Relaxed structures: PdNi3Se6

One point defect at a time was put into PdNi3Se6: Ni vacancy (site 2 of 3); Pd interstitial. The perfect cell has 30 atoms. Its lattice was held, and the atoms relaxed.

PdNi3Se6 (R3), relaxed in r2SCAN:
{"group": "R3", "cell": {"a": 6.206, "c": 16.257}, "sites": [["Ni", "3a", 0, 0, 0.0014], ["Ni", "3a", 0, 0, 0.1957], ["Ni", "3a", 0, 0, 0.5036], ["Pd", "3a", 0, 0, 0.6973], ["Se", "9b", 0.0041, 0.6885, 0.5958], ["Se", "9b", 0.0146, 0.3056, 0.1005]]}

PdNi3Se6 (R3), relaxed in PBEsol:
{"group": "R3", "cell": {"a": 6.191, "c": 15.794}, "sites": [["Ni", "3a", 0, 0, 0.0006], ["Ni", "3a", 0, 0, 0.4975], ["Ni", "3a", 0, 0, 0.8024], ["Pd", "3a", 0, 0, 0.3011], ["Se", "9b", 0.0215, 0.6712, 0.071], ["Se", "9b", 0.0433, 0.3608, 0.5662]]}

PdNi3Se6 (R3), relaxed in r2SCAN+rVV10:
{"group": "R3", "cell": {"a": 6.188, "c": 16.142}, "sites": [["Ni", "3a", 0, 0, 0.0013], ["Ni", "3a", 0, 0, 0.1958], ["Ni", "3a", 0, 0, 0.5036], ["Pd", "3a", 0, 0, 0.6974], ["Se", "9b", 0.0043, 0.6877, 0.5958], ["Se", "9b", 0.015, 0.3066, 0.1004]]}

A neutral Ni vacancy (site 2 of 3) in PdNi3Se6 (R3), 30-atom cell, relaxed in r2SCAN:
29
Lattice="-3.1028 5.3742 0 3.1028 5.3742 0 0 0 -16.2571" pbc="T T T"
Se 0.936 1.825 -15.139
Se -1.99 3.651 -15.139
Se 1.054 5.272 -15.139
Ni 0 7.166 -14.057
Ni 0 3.583 -13.656
Se -0.846 5.527 -12.481
Se 1.842 7.253 -12.481
Se -0.996 8.717 -12.481
Pd 0 0 -11.332
Ni 0 7.166 -10.846
Se 1.163 5.389 -9.659
Se -2.12 7.046 -9.659
Se 0.957 9.061 -9.659
Ni 0 3.583 -8.54
Ni 0 0 -8.14
Se -0.849 1.928 -6.984
Se 1.858 3.675 -6.984
Se -1.009 5.145 -6.984
Pd 0 7.166 -5.817
Ni 0 3.583 -5.358
Se 0.985 5.46 -4.234
Se -1.97 7.166 -4.234
Se 0.985 8.871 -4.234
Ni 0 7.166 -2.732
Se -0.909 1.663 -1.739
Se 2.117 3.755 -1.739
Se -1.208 5.33 -1.739
Pd 0 3.583 -0.446
Ni 0 0 -0.24

A neutral Ni vacancy (site 2 of 3) in PdNi3Se6 (R3), 30-atom cell, relaxed in PBEsol:
29
Lattice="-3.0954 5.3614 0 3.0954 5.3614 0 0 0 -15.7944" pbc="T T T"
Se 0.929 1.803 -14.719
Se -1.998 3.655 -14.719
Se 1.069 5.264 -14.719
Ni 0 7.148 -13.7
Ni 0 3.574 -13.264
Se -0.836 5.516 -12.132
Se 1.832 7.241 -12.132
Se -0.996 8.689 -12.132
Pd 0 0 -11.033
Ni 0 7.148 -10.486
Se 1.162 5.376 -9.367
Se -2.116 7.028 -9.367
Se 0.954 9.041 -9.367
Ni 0 3.574 -8.295
Ni 0 0 -7.859
Se -0.862 1.92 -6.753
Se 1.864 3.655 -6.753
Se -1.002 5.148 -6.753
Pd 0 7.148 -5.579
Ni 0 3.574 -5.181
Se 1.052 5.383 -4.076
Se -2.055 7.12 -4.076
Se 1.003 8.942 -4.076
Ni 0 7.148 -2.721
Se -0.905 1.671 -1.753
Se 2.101 3.742 -1.753
Se -1.196 5.31 -1.753
Pd 0 3.574 -0.461
Ni 0 0 -0.295

A neutral Ni vacancy (site 2 of 3) in PdNi3Se6 (R3), 30-atom cell, relaxed in r2SCAN+rVV10:
29
Lattice="-3.0938 5.3586 0 3.0938 5.3586 0 0 0 -16.1415" pbc="T T T"
Se 0.934 1.812 -15.036
Se -1.992 3.643 -15.036
Se 1.057 5.262 -15.036
Ni 0 7.145 -13.962
Ni 0 3.572 -13.563
Se -0.843 5.507 -12.393
Se 1.84 7.234 -12.393
Se -0.997 8.694 -12.393
Pd 0 0 -11.254
Ni 0 7.145 -10.763
Se 1.156 5.374 -9.586
Se -2.112 7.03 -9.586
Se 0.956 9.031 -9.586
Ni 0 3.572 -8.474
Ni 0 0 -8.074
Se -0.852 1.919 -6.925
Se 1.858 3.661 -6.925
Se -1.006 5.137 -6.925
Pd 0 7.145 -5.758
Ni 0 3.572 -5.315
Se 1.007 5.429 -4.194
Se -1.989 7.13 -4.194
Se 0.982 8.875 -4.194
Ni 0 7.145 -2.725
Se -0.909 1.663 -1.742
Se 2.109 3.74 -1.742
Se -1.199 5.315 -1.742
Pd 0 3.572 -0.45
Ni 0 0 -0.255

A neutral Pd interstitial in PdNi3Se6 (R3), 30-atom cell, relaxed in r2SCAN:
31
Lattice="-3.1028 5.3742 0 3.1028 5.3742 0 0 0 -16.2571" pbc="T T T"
Se 0.949 1.813 -15.057
Se -2.007 3.646 -15.057
Se 1.058 5.289 -15.057
Ni 0 7.166 -13.819
Ni 0 3.583 -13.59
Se -0.848 5.473 -12.399
Se 1.89 7.278 -12.399
Se -1.042 8.746 -12.399
Pd 0 0 -11.305
Ni 0 7.166 -10.816
Se 1.153 5.402 -9.666
Se -2.104 7.049 -9.666
Se 0.951 9.046 -9.666
Ni 0 3.583 -8.605
Ni 0 0 -8.187
Se -0.862 1.937 -7.072
Se 1.856 3.659 -7.072
Se -0.994 5.152 -7.072
Pd 0 7.166 -5.96
Ni 0 3.583 -5.471
Se 0.977 5.449 -4.33
Se -1.975 7.177 -4.33
Se 0.998 8.87 -4.33
Ni 0 0 -3.253
Ni 0 7.166 -2.946
Se -1.21 5.402 -1.686
Se 2.132 6.999 -1.686
Se -0.922 9.095 -1.686
Pd 0 3.583 -0.399
Pd 0 7.166 -0.241
Ni 0 0 -0.126

A neutral Pd interstitial in PdNi3Se6 (R3), 30-atom cell, relaxed in PBEsol:
31
Lattice="-3.0954 5.3614 0 3.0954 5.3614 0 0 0 -15.7944" pbc="T T T"
Se 0.952 1.769 -14.612
Se -2.039 3.653 -14.612
Se 1.088 5.301 -14.612
Ni 0 7.148 -13.401
Ni 0 3.574 -13.244
Se -0.84 5.433 -12.039
Se 1.906 7.279 -12.039
Se -1.066 8.734 -12.039
Pd 0 0 -11.003
Ni 0 7.148 -10.496
Se 1.14 5.393 -9.392
Se -2.091 7.039 -9.392
Se 0.951 9.014 -9.392
Ni 0 3.574 -8.39
Ni 0 0 -7.942
Se -0.858 1.928 -6.871
Se 1.854 3.654 -6.871
Se -0.996 5.14 -6.871
Pd 0 7.148 -5.801
Ni 0 3.574 -5.288
Se 0.986 5.421 -4.206
Se -1.989 7.158 -4.206
Se 1.003 8.866 -4.206
Ni 0 0 -3.164
Ni 0 7.148 -2.88
Se -1.183 5.379 -1.65
Se 2.124 7.009 -1.65
Se -0.941 9.058 -1.65
Pd 0 3.574 -0.356
Pd 0 7.148 -0.23
Ni 0 0 -0.145

A neutral Pd interstitial in PdNi3Se6 (R3), 30-atom cell, relaxed in r2SCAN+rVV10:
31
Lattice="-3.0938 5.3586 0 3.0938 5.3586 0 0 0 -16.1415" pbc="T T T"
Se 0.945 1.796 -14.942
Se -2.011 3.642 -14.942
Se 1.066 5.279 -14.942
Ni 0 7.145 -13.715
Ni 0 3.572 -13.502
Se -0.845 5.449 -12.308
Se 1.891 7.261 -12.308
Se -1.046 8.724 -12.308
Pd 0 0 -11.227
Ni 0 7.145 -10.739
Se 1.144 5.387 -9.597
Se -2.094 7.033 -9.597
Se 0.95 9.014 -9.597
Ni 0 3.572 -8.547
Ni 0 0 -8.128
Se -0.86 1.928 -7.022
Se 1.855 3.65 -7.022
Se -0.994 5.14 -7.022
Pd 0 7.145 -5.92
Ni 0 3.572 -5.43
Se 0.978 5.429 -4.3
Se -1.975 7.156 -4.3
Se 0.997 8.85 -4.3
Ni 0 0 -3.231
Ni 0 7.145 -2.929
Se -1.199 5.382 -1.681
Se 2.127 6.988 -1.681
Se -0.927 9.065 -1.681
Pd 0 3.572 -0.387
Pd 0 7.145 -0.238
Ni 0 0 -0.134
